Relaxed structures: MgZn5O6

In MgZn5O6, a fraction x of the Zn atoms was replaced by Cd. Every composition used one cell of 12 atoms with 5 of these sites, and the atoms and the lattice relaxed.

MgZn4CdO6 (Cm), relaxed in PBEsol (VASP):
{"group": "Cm", "cell": {"a": 5.719, "b": 9.911, "c": 5.294, "beta": 90.11}, "sites": [["Cd", "2a", 0.3356, 0, 0.4969], ["Mg", "2a", 0.4916, 0.5, 0.0011], ["O", "2a", 0.3317, 0, 0.9176], ["O", "2a", 0.4713, 0.5, 0.3724], ["O", "4b", 0.0152, 0.3184, 0.3701], ["O", "4b", 0.3329, 0.3338, 0.8769], ["Zn", "4b", 0.003, 0.3294, 0.997], ["Zn", "4b", 0.3338, 0.3332, 0.5029]]}

MgZn2Cd3O6 (Cm), relaxed in PBEsol (VASP):
{"group": "Cm", "cell": {"a": 5.951, "b": 10.296, "c": 5.434, "beta": 90.03}, "sites": [["Cd", "2a", 0.1755, 0.5, 0.5066], ["Cd", "4b", 0.4946, 0.171, 0.0042], ["Mg", "2a", 0.0073, 0, 0.9999], ["O", "2a", 0.0304, 0, 0.6361], ["O", "2a", 0.1924, 0.5, 0.0978], ["O", "4b", 0.1525, 0.1525, 0.1394], ["O", "4b", 0.4864, 0.1805, 0.5946], ["Zn", "4b", 0.1637, 0.1626, 0.5007]]}

MgCd5O6 (P31m), relaxed in PBEsol (VASP):
{"group": "P31m", "cell": {"a": 6.169, "c": 5.631}, "sites": [["Cd", "2b", "1/3", "2/3", 0.9924], ["Cd", "3c", 0, 0.6749, 0.4997], ["Mg", "1a", 0, 0, 0], ["O", "1a", 0, 0, 0.3488], ["O", "2b", "1/3", "2/3", 0.3859], ["O", "3c", 0, 0.6929, 0.8925]]}
